Relaxed structures: Pb4SSeTe2

In Pb4SSeTe2, every Pb atom was replaced by Ge, Cd or Sn. Each began in the structure of Pb4SSeTe2, and the atoms and the lattice relaxed within its symmetry.

Pb4SSeTe2 (Pm), relaxed in r2SCAN+rVV10 (VASP):
{"group": "Pm", "cell": {"a": 6.37, "b": 4.425, "c": 8.863, "beta": 90.18}, "sites": [["Pb", "1a", 0.2316, 0, 0.1091], ["Pb", "1a", 0.2515, 0, 0.6486], ["Pb", "1b", 0.7153, 0.5, 0.8859], ["Pb", "1b", 0.7486, 0.5, 0.3606], ["S", "1b", 0.2735, 0.5, 0.8758], ["Se", "1a", 0.7623, 0, 0.1216], ["Te", "1a", 0.76, 0, 0.6245], ["Te", "1b", 0.2572, 0.5, 0.3738]]}

Pb4SSeTe2 (Pm), relaxed in rev-vdW-DF2 (VASP):
{"group": "Pm", "cell": {"a": 6.381, "b": 4.436, "c": 8.891, "beta": 90.09}, "sites": [["Pb", "1a", 0.2345, 0, 0.1089], ["Pb", "1a", 0.2513, 0, 0.6488], ["Pb", "1b", 0.7167, 0.5, 0.8851], ["Pb", "1b", 0.7486, 0.5, 0.36], ["S", "1b", 0.2714, 0.5, 0.877], ["Se", "1a", 0.7613, 0, 0.1212], ["Te", "1a", 0.7594, 0, 0.6239], ["Te", "1b", 0.2568, 0.5, 0.3751]]}

Ge4SSeTe2 (Pm), relaxed in r2SCAN+rVV10 (VASP):
{"group": "Pm", "cell": {"a": 5.937, "b": 3.999, "c": 8.497, "beta": 98.5}, "sites": [["Ge", "1a", 0.1685, 0, 0.1254], ["Ge", "1a", 0.2835, 0, 0.6546], ["Ge", "1b", 0.7241, 0.5, 0.9098], ["Ge", "1b", 0.7351, 0.5, 0.3898], ["S", "1b", 0.3247, 0.5, 0.8347], ["Se", "1a", 0.7259, 0, 0.1139], ["Te", "1a", 0.794, 0, 0.6208], ["Te", "1b", 0.2441, 0.5, 0.3511]]}

Ge4SSeTe2 (Pm), relaxed in rev-vdW-DF2 (VASP):
{"group": "Pm", "cell": {"a": 5.925, "b": 4.052, "c": 8.381, "beta": 95.08}, "sites": [["Ge", "1a", 0.1972, 0, 0.1241], ["Ge", "1a", 0.27, 0, 0.6597], ["Ge", "1b", 0.7129, 0.5, 0.8992], ["Ge", "1b", 0.7383, 0.5, 0.3804], ["S", "1b", 0.3023, 0.5, 0.8488], ["Se", "1a", 0.7442, 0, 0.1133], ["Te", "1a", 0.7826, 0, 0.6179], ["Te", "1b", 0.2526, 0.5, 0.3566]]}

Cd4SSeTe2 (Pm), relaxed in r2SCAN+rVV10 (VASP):
{"group": "Pm", "cell": {"a": 5.89, "b": 4.062, "c": 8.268, "beta": 90.03}, "sites": [["Cd", "1a", 0.2405, 0, 0.1032], ["Cd", "1a", 0.2528, 0, 0.6566], ["Cd", "1b", 0.7195, 0.5, 0.8871], ["Cd", "1b", 0.7545, 0.5, 0.3543], ["S", "1b", 0.261, 0.5, 0.8836], ["Se", "1a", 0.7581, 0, 0.114], ["Te", "1a", 0.7573, 0, 0.6282], ["Te", "1b", 0.2562, 0.5, 0.3729]]}

Cd4SSeTe2 (Pm), relaxed in rev-vdW-DF2 (VASP):
{"group": "Pm", "cell": {"a": 5.945, "b": 4.051, "c": 8.336, "beta": 90.03}, "sites": [["Cd", "1a", 0.2374, 0, 0.102], ["Cd", "1a", 0.2533, 0, 0.6566], ["Cd", "1b", 0.715, 0.5, 0.8876], ["Cd", "1b", 0.7553, 0.5, 0.3546], ["S", "1b", 0.2627, 0.5, 0.8834], ["Se", "1a", 0.7599, 0, 0.1143], ["Te", "1a", 0.7588, 0, 0.6282], ["Te", "1b", 0.2575, 0.5, 0.3732]]}

Sn4SSeTe2 (Pm), relaxed in r2SCAN+rVV10 (VASP):
{"group": "Pm", "cell": {"a": 6.289, "b": 4.309, "c": 8.691, "beta": 99.28}, "sites": [["S", "1b", 0.3315, 0.5, 0.837], ["Se", "1a", 0.668, 0, 0.1341], ["Sn", "1a", 0.2254, 0, 0.0938], ["Sn", "1a", 0.2875, 0, 0.6406], ["Sn", "1b", 0.7306, 0.5, 0.3874], ["Sn", "1b", 0.7442, 0.5, 0.9222], ["Te", "1a", 0.7856, 0, 0.6457], ["Te", "1b", 0.2272, 0.5, 0.3392]]}

Sn4SSeTe2 (Pm), relaxed in rev-vdW-DF2 (VASP):
{"group": "Pm", "cell": {"a": 6.299, "b": 4.336, "c": 8.669, "beta": 99.12}, "sites": [["S", "1b", 0.3293, 0.5, 0.843], ["Se", "1a", 0.6731, 0, 0.1389], ["Sn", "1a", 0.2262, 0, 0.088], ["Sn", "1a", 0.2848, 0, 0.6384], ["Sn", "1b", 0.7289, 0.5, 0.3833], ["Sn", "1b", 0.7491, 0.5, 0.9183], ["Te", "1a", 0.7861, 0, 0.6495], ["Te", "1b", 0.2226, 0.5, 0.3406]]}

Sn4SSeTe2 (Pm), held on the lattice of Pb4SSeTe2, relaxed in r2SCAN+rVV10 (VASP):
{"group": "Pm", "cell": {"a": 6.385, "b": 4.422, "c": 8.852, "beta": 90.15}, "sites": [["S", "1b", 0.2882, 0.5, 0.8497], ["Se", "1a", 0.7728, 0, 0.14], ["Sn", "1a", 0.209, 0, 0.1282], ["Sn", "1a", 0.2511, 0, 0.6589], ["Sn", "1b", 0.6991, 0.5, 0.8721], ["Sn", "1b", 0.7431, 0.5, 0.353], ["Te", "1a", 0.7717, 0, 0.6345], ["Te", "1b", 0.2651, 0.5, 0.3636]]}

Sn4SSeTe2 (Pm), held on the lattice of Pb4SSeTe2, relaxed in rev-vdW-DF2 (VASP):
{"group": "Pm", "cell": {"a": 6.398, "b": 4.432, "c": 8.878, "beta": 90.09}, "sites": [["S", "1b", 0.2857, 0.5, 0.8605], ["Se", "1a", 0.7704, 0, 0.1288], ["Sn", "1a", 0.2158, 0, 0.1229], ["Sn", "1a", 0.2512, 0, 0.6584], ["Sn", "1b", 0.7031, 0.5, 0.8783], ["Sn", "1b", 0.7422, 0.5, 0.3562], ["Te", "1a", 0.769, 0, 0.6274], ["Te", "1b", 0.2627, 0.5, 0.3675]]}
